Relaxed structures: Ba2BiSbS6

In Ba2BiSbS6, a fraction x of the Ba atoms was replaced by Pb. Every composition used one cell of 10 atoms with 2 of these sites, and the atoms and the lattice relaxed.

Ba2BiSbS6 (C2/m), unstable to distortion according to a learned potential, relaxed in vdW-DF-cx (SIESTA):
{"group": "C2/m", "cell": {"a": 12.338, "b": 7.111, "c": 7.501, "beta": 123.56}, "sites": [["Ba", "4i", 0.2432, 0, 0.7365], ["Bi", "2a", 0, 0, 0], ["S", "4i", 0.2366, 0.5, 0.8305], ["S", "8j", 0.0611, 0.2514, 0.3256], ["Sb", "2d", 0, 0.5, 0.5]]}

BaPbBiSbS6 (Cm), unstable to distortion according to a learned potential, relaxed in vdW-DF-cx (SIESTA):
{"group": "Cm", "cell": {"a": 11.995, "b": 7.076, "c": 7.433, "beta": 122.01}, "sites": [["Ba", "2a", 0.2634, 0.5, 0.2679], ["Bi", "2a", 0.011, 0, 0.0008], ["Pb", "2a", 0.238, 0, 0.7102], ["S", "2a", 0.2378, 0.5, 0.8318], ["S", "2a", 0.273, 0, 0.1496], ["S", "4b", 0.0622, 0.2379, 0.3387], ["S", "4b", 0.4231, 0.2404, 0.6744], ["Sb", "2a", 0.0063, 0.5, 0.5135]]}

Pb2BiSbS6 (C2/m), unstable to distortion according to a learned potential, relaxed in vdW-DF-cx (SIESTA):
{"group": "C2/m", "cell": {"a": 11.813, "b": 7.048, "c": 7.314, "beta": 120.82}, "sites": [["Bi", "2a", 0, 0, 0], ["Pb", "4i", 0.238, 0, 0.7121], ["S", "4i", 0.2271, 0.5, 0.8488], ["S", "8j", 0.0808, 0.2514, 0.3382], ["Sb", "2d", 0, 0.5, 0.5]]}
